Relaxed structures: WMoSi4

In WMoSi4, one W atom in 6 (site 2 of 3) was replaced by Nb or Ta. All runs used one cell of 36 atoms, in which the atoms and the lattice relaxed.

Nb substituting for W (site 2 of 3) in WMoSi4 (P2), 1 in 6, relaxed in PBE:
36
Lattice="-4.6318 6.6037 -0.0023 -4.6318 -6.6037 -0.0023 4.6357 0 8.0401" pbc="T T T"
Mo -4.632 -3.302 -0.002
W -2.312 1.097 0.01
Mo -4.632 3.292 -0.002
Si -3.48 -1.105 0.691
Si -3.482 5.497 0.686
Si -4.615 -5.505 1.343
Si -2.338 -3.307 1.347
Si -4.611 1.1 1.348
Si -2.335 3.306 1.352
Mo -5.799 -1.092 1.996
Mo -1.151 -1.101 1.994
Si -2.338 -5.511 2.65
Si -4.614 -3.288 2.651
Si -2.329 1.095 2.662
Si -4.606 3.307 2.654
Si -3.478 -1.095 3.309
Si -3.476 5.505 3.314
Nb -2.314 -3.303 4.018
W -4.618 1.1 4.017
W -0.01 1.1 4.019
W -2.314 3.306 4.018
Si -1.149 -1.095 4.726
Si -1.152 5.505 4.722
Si -2.29 -5.511 5.386
Si -0.014 -3.288 5.384
Si -2.299 1.095 5.374
Si -0.022 3.307 5.382
Mo -3.477 -1.101 6.041
Mo 1.171 -1.092 6.04
Si -0.013 -5.505 6.693
Si -2.29 -3.307 6.689
Si -0.017 1.1 6.688
Si -2.293 3.306 6.683
Si -1.148 -1.105 7.345
Si -1.146 5.497 7.349
W -2.316 1.097 8.026

Ta substituting for W (site 2 of 3) in WMoSi4 (P2), 1 in 6, relaxed in PBE:
36
Lattice="-4.6313 6.6047 -0.0022 -4.6313 -6.6047 -0.0022 4.6351 0 8.0392" pbc="T T T"
Mo -4.631 -3.302 -0.002
W -2.31 1.097 0.012
Mo -4.631 3.292 -0.002
Si -3.479 -1.105 0.69
Si -3.483 5.498 0.686
Si -4.616 -5.506 1.342
Si -2.337 -3.309 1.346
Si -4.609 1.1 1.347
Si -2.334 3.306 1.352
Mo -5.799 -1.091 1.995
Mo -1.151 -1.103 1.995
Si -2.34 -5.512 2.645
Si -4.615 -3.287 2.652
Si -2.327 1.094 2.663
Si -4.604 3.307 2.653
Si -3.481 -1.095 3.306
Si -3.474 5.507 3.313
Ta -2.314 -3.304 4.017
W -4.617 1.101 4.017
W -0.01 1.101 4.018
W -2.314 3.307 4.017
Si -1.146 -1.095 4.729
Si -1.153 5.507 4.722
Si -2.288 -5.512 5.39
Si -0.012 -3.287 5.383
Si -2.3 1.094 5.372
Si -0.023 3.307 5.382
Mo -3.477 -1.103 6.04
Mo 1.171 -1.091 6.04
Si -0.011 -5.506 6.692
Si -2.291 -3.309 6.689
Si -0.019 1.1 6.688
Si -2.293 3.306 6.683
Si -1.149 -1.105 7.345
Si -1.145 5.498 7.349
W -2.317 1.097 8.023
